Crystal record: Ni4Co3Pt (Cmmm)

Ni4Co3Pt was built from Fe4Co3Pt (Cmmm; itself made from CoFe by substitution) by replacing Fe by Ni.

The geometry is from PBEsol (420 eV cutoff) under symmetry constraints.

Computing times, on virtual CPUs of a shared Intel Xeon (Granite Rapids) server
Method | k-points | One run
PBEsol | 8×8×10 | 2.6 min on 4 CPUs
One run is the wall time to compute the 8-atom cell from scratch, at fixed geometry with those k-points, plus any analysis of its bands, orbitals and charges, which differs between methods.

The cell's proportions changed by 23% as it relaxed. The density of states is a broadened average over interpolated bands, and can be 20% or more from the value at the Fermi level itself. The spins were started parallel, and another order may lie lower.

The crystal is orthorhombic (Cmmm). Its primitive cell in extended XYZ format, in Å:
8
Lattice="-3.5258 3.5939 0 3.5258 3.5939 0 0 0 -3.4978" pbc="T T T"
Ni 1.763 1.797 0
Ni -1.763 1.797 0
Ni 0 1.85 -1.749
Ni 0 5.338 -1.749
Co 0 3.594 0
Co 1.678 3.594 -1.749
Co -1.678 3.594 -1.749
Pt 0 0 0

Property | PBEsol
Formation energy (eV/atom) | −0.015
Spin moment per atom (μB) | 1.02
Volume per atom (Å³) | 11.08
Density of states at E_F (states/eV per atom) | 1.23

It has no band gap in PBEsol, and the states at the Fermi level are mainly Co d and Ni d. The machine-learned potential MACE-MPA-0 has no result, as it relaxes the parent to another structure.